Relaxed structures: Ta2O5

In Ta2O5, every Ta atom was replaced by V or Nb. Each began in the structure of Ta2O5, and the atoms and the lattice relaxed within its symmetry.

Ta2O5 (C2/c), relaxed in WC (SIESTA):
{"group": "C2/c", "cell": {"a": 12.811, "b": 4.856, "c": 5.51, "beta": 103.77}, "sites": [["O", "4e", 0, 0.0985, 0.25], ["O", "8f", 0.1096, 0.4445, 0.9732], ["O", "8f", 0.2052, 0.0727, 0.6284], ["Ta", "8f", 0.1402, 0.2452, 0.2672]]}

V2O5 (C2/c), relaxed in WC (SIESTA):
{"group": "C2/c", "cell": {"a": 11.882, "b": 4.64, "c": 5.286, "beta": 103.93}, "sites": [["O", "4e", 0, 0.1108, 0.25], ["O", "8f", 0.1092, 0.4392, 0.9781], ["O", "8f", 0.2041, 0.072, 0.6319], ["V", "8f", 0.1412, 0.238, 0.243]]}

Nb2O5 (C2/c), relaxed in WC (SIESTA):
{"group": "C2/c", "cell": {"a": 12.816, "b": 4.882, "c": 5.539, "beta": 104.54}, "sites": [["Nb", "8f", 0.1402, 0.2407, 0.2553], ["O", "4e", 0, 0.0997, 0.25], ["O", "8f", 0.1096, 0.4462, 0.9722], ["O", "8f", 0.2059, 0.073, 0.6281]]}

V2O5 (C2/c), held on the lattice of Ta2O5, relaxed in WC (SIESTA):
{"group": "C2/c", "cell": {"a": 12.81, "b": 4.856, "c": 5.51, "beta": 103.76}, "sites": [["O", "4e", 0, 0.1437, 0.25], ["O", "8f", 0.1191, 0.4517, 0.0091], ["O", "8f", 0.1958, 0.0507, 0.6321], ["V", "8f", 0.1382, 0.2354, 0.2464]]}
